Crystal record: BaGaAlTe4 (I222)

The starting structure is that of SrGa2Te4 (I422), with Sr replaced by Ba and half of the Ga replaced by Al in one ordered arrangement.

Method
We optimised the atoms and lattice with plane-wave PBE in Quantum ESPRESSO, keeping the symmetry. We then ran the hybrid HSE06@PBE (GPAW) on the result. For comparison we relaxed it with the machine-learned potential MACE-MPA-0.

Computing times, on virtual CPUs of a shared server
Method | k-points | One run
PBE (Quantum ESPRESSO) | 5×5×5 | 3.5 min on 2 CPUs
r2SCAN (VASP) | 5×5×5 | not given
HSE06@PBE (GPAW) | 3×3×3 | not given
MACE-MPA-0 | n/a | under 1 s on 1 CPU
One run is the wall time to compute the 7-atom cell from scratch, at fixed geometry with those k-points, plus any analysis of its bands, orbitals and charges, which differs between methods.

The HSE06@PBE k-mesh misses a band edge, which was reached by a step of 0.63 eV along the PBE bands. Spin-orbit coupling is left out of the properties listed below, though the crystal holds Te.

Structure
The crystal is orthorhombic (I222). Its primitive cell in JSON:
{"lattice_angstrom": [[-3.38, 4.3495, 4.3214], [3.38, -4.3495, 4.3214], [3.38, 4.3495, -4.3214]], "species": ["Al", "Ga", "Te", "Te", "Te", "Te", "Ba"], "fractional": [[0.5, 0.0, 0.5], [0.5, 0.5, 0.0], [0.1639, 0.5834, 0.0846], [0.4988, 0.0792, 0.9154], [0.5012, 0.4166, 0.5805], [0.8361, 0.9208, 0.4195], [0.0, 0.0, 0.0]]}

Properties
Property | Method and value
Band gap (eV) | PBE gives 0.90, HSE06@PBE gives 1.49
Formation energy (eV/atom) | PBE gives −0.841, MACE-MPA-0 gives −0.869
Volume per atom (Å³) | PBE gives 36.30, MACE-MPA-0 gives 36.85
Bulk modulus (GPa) | MACE-MPA-0 gives 20

In PBE the gap is indirect; the valence edge is mainly Te p; the conduction edge is mainly Te p and Ga s. Local-orbital LDA in the program SIESTA disagrees on the volume per atom, giving 32.97 Å³.

Stability
At 0 K, MACE-MPA-0 finds no imaginary vibration in a supercell of 56 atoms.